Relaxed structures: Ti2AlN

In Ti2AlN, every Al atom was replaced by Si or Ga. Each began in the structure of Ti2AlN, and the atoms and the lattice relaxed within its symmetry.

Ti2AlN (P63/mmc), relaxed in LDA (VASP):
{"group": "P6_3/mmc", "cell": {"a": 2.945, "c": 13.416}, "sites": [["Al", "2c", "1/3", "2/3", 0.25], ["N", "2a", 0, 0, 0], ["Ti", "4f", "1/3", "2/3", 0.5851]]}

Ti2AlN (P63/mmc), relaxed in r2SCAN-L (VASP):
{"group": "P6_3/mmc", "cell": {"a": 2.979, "c": 13.582}, "sites": [["Al", "2c", "1/3", "2/3", 0.25], ["N", "2a", 0, 0, 0], ["Ti", "4f", "1/3", "2/3", 0.5863]]}

Ti2SiN (P63/mmc), relaxed in LDA (VASP):
{"group": "P6_3/mmc", "cell": {"a": 2.932, "c": 12.671}, "sites": [["N", "2a", 0, 0, 0], ["Si", "2c", "1/3", "2/3", 0.25], ["Ti", "4f", "1/3", "2/3", 0.592]]}

Ti2SiN (P63/mmc), relaxed in r2SCAN-L (VASP):
{"group": "P6_3/mmc", "cell": {"a": 2.984, "c": 12.746}, "sites": [["N", "2a", 0, 0, 0], ["Si", "2c", "1/3", "2/3", 0.25], ["Ti", "4f", "1/3", "2/3", 0.5934]]}

Ti2GaN (P63/mmc), relaxed in LDA (VASP):
{"group": "P6_3/mmc", "cell": {"a": 2.957, "c": 13.049}, "sites": [["Ga", "2c", "1/3", "2/3", 0.25], ["N", "2a", 0, 0, 0], ["Ti", "4f", "1/3", "2/3", 0.5869]]}

Ti2GaN (P63/mmc), relaxed in r2SCAN-L (VASP):
{"group": "P6_3/mmc", "cell": {"a": 3.003, "c": 13.254}, "sites": [["Ga", "2c", "1/3", "2/3", 0.25], ["N", "2a", 0, 0, 0], ["Ti", "4f", "1/3", "2/3", 0.5874]]}

Ti2GaN (P63/mmc), held on the lattice of Ti2AlN, relaxed in r2SCAN (our DFT code):
{"group": "P6_3/mmc", "cell": {"a": 2.977, "c": 13.611}, "sites": [["Ga", "2c", "1/3", "2/3", 0.25], ["N", "2a", 0, 0, 0], ["Ti", "4f", "1/3", "2/3", 0.5863]]}

Ti2GaN (P63/mmc), held on the lattice of Ti2AlN, relaxed in PBEsol (our DFT code):
{"group": "P6_3/mmc", "cell": {"a": 2.965, "c": 13.526}, "sites": [["Ga", "2c", "1/3", "2/3", 0.25], ["N", "2a", 0, 0, 0], ["Ti", "4f", "1/3", "2/3", 0.5858]]}

Ti2GaN (P63/mmc), held on the lattice of Ti2AlN, relaxed in LDA (VASP):
{"group": "P6_3/mmc", "cell": {"a": 2.945, "c": 13.416}, "sites": [["Ga", "2c", "1/3", "2/3", 0.25], ["N", "2a", 0, 0, 0], ["Ti", "4f", "1/3", "2/3", 0.586]]}

Ti2GaN (P63/mmc), held on the lattice of Ti2AlN, relaxed in r2SCAN+SOC (our DFT code):
{"group": "P6_3/mmc", "cell": {"a": 2.977, "c": 13.614}, "sites": [["Ga", "2c", "1/3", "2/3", 0.25], ["N", "2a", 0, 0, 0], ["Ti", "4f", "1/3", "2/3", 0.5863]]}

Ti2GaN (P63/mmc), held on the lattice of Ti2AlN, relaxed in r2SCAN-L (VASP):
{"group": "P6_3/mmc", "cell": {"a": 2.979, "c": 13.582}, "sites": [["Ga", "2c", "1/3", "2/3", 0.25], ["N", "2a", 0, 0, 0], ["Ti", "4f", "1/3", "2/3", 0.5869]]}
